Relaxed structures: TaWMo2

In TaWMo2, every W atom was replaced by Ti or Nb. Each began in the structure of TaWMo2, and the atoms and the lattice relaxed within its symmetry.

TaWMo2 (P2/m), relaxed in optB86b-vdW (VASP):
{"group": "P2/m", "cell": {"a": 2.772, "b": 4.48, "c": 5.286, "beta": 99.93}, "sites": [["Mo", "2m", 0.2458, 0, 0.2516], ["Ta", "1e", 0.5, 0.5, 0], ["W", "1f", 0, 0.5, 0.5]]}

TaWMo2 (P2/m), relaxed in optB88-vdW (SIESTA):
{"group": "P2/m", "cell": {"a": 2.79, "b": 4.503, "c": 5.314, "beta": 99.94}, "sites": [["Mo", "2m", 0.2456, 0, 0.2514], ["Ta", "1e", 0.5, 0.5, 0], ["W", "1f", 0, 0.5, 0.5]]}

TaTiMo2 (P2/m), relaxed in r2SCAN (our DFT code):
{"group": "P2/m", "cell": {"a": 2.823, "b": 4.377, "c": 5.335, "beta": 98.83}, "sites": [["Mo", "2m", 0.255, 0, 0.253], ["Ta", "1e", 0.5, 0.5, 0], ["Ti", "1f", 0, 0.5, 0.5]]}

TaTiMo2 (P2/m), relaxed in optB88-vdW (SIESTA):
{"group": "P2/m", "cell": {"a": 2.837, "b": 4.401, "c": 5.338, "beta": 98.88}, "sites": [["Mo", "2m", 0.254, 0, 0.2534], ["Ta", "1e", 0.5, 0.5, 0], ["Ti", "1f", 0, 0.5, 0.5]]}

TaNbMo2 (P2/m), relaxed in optB86b-vdW (VASP):
{"group": "P2/m", "cell": {"a": 2.816, "b": 4.477, "c": 5.332, "beta": 99.5}, "sites": [["Mo", "2m", 0.2461, 0, 0.2497], ["Nb", "1f", 0, 0.5, 0.5], ["Ta", "1e", 0.5, 0.5, 0]]}

TaNbMo2 (P2/m), relaxed in optB88-vdW (SIESTA):
{"group": "P2/m", "cell": {"a": 2.834, "b": 4.502, "c": 5.363, "beta": 99.51}, "sites": [["Mo", "2m", 0.2462, 0, 0.2494], ["Nb", "1f", 0, 0.5, 0.5], ["Ta", "1e", 0.5, 0.5, 0]]}

TaTiMo2 (P2/m), held on the lattice of TaWMo2, relaxed in PBEsol (our DFT code):
{"group": "P2/m", "cell": {"a": 2.757, "b": 4.455, "c": 5.258, "beta": 99.94}, "sites": [["Mo", "2m", 0.2535, 0, 0.2529], ["Ta", "1e", 0.5, 0.5, 0], ["Ti", "1f", 0, 0.5, 0.5]]}

TaTiMo2 (P2/m), held on the lattice of TaWMo2, relaxed in r2SCAN (our DFT code):
{"group": "P2/m", "cell": {"a": 2.772, "b": 4.485, "c": 5.289, "beta": 99.93}, "sites": [["Mo", "2m", 0.256, 0, 0.2531], ["Ta", "1e", 0.5, 0.5, 0], ["Ti", "1f", 0, 0.5, 0.5]]}

TaTiMo2 (P2/m), held on the lattice of TaWMo2, relaxed in optB88-vdW (SIESTA):
{"group": "P2/m", "cell": {"a": 2.79, "b": 4.503, "c": 5.314, "beta": 99.94}, "sites": [["Mo", "2m", 0.2548, 0, 0.2532], ["Ta", "1e", 0.5, 0.5, 0], ["Ti", "1f", 0, 0.5, 0.5]]}
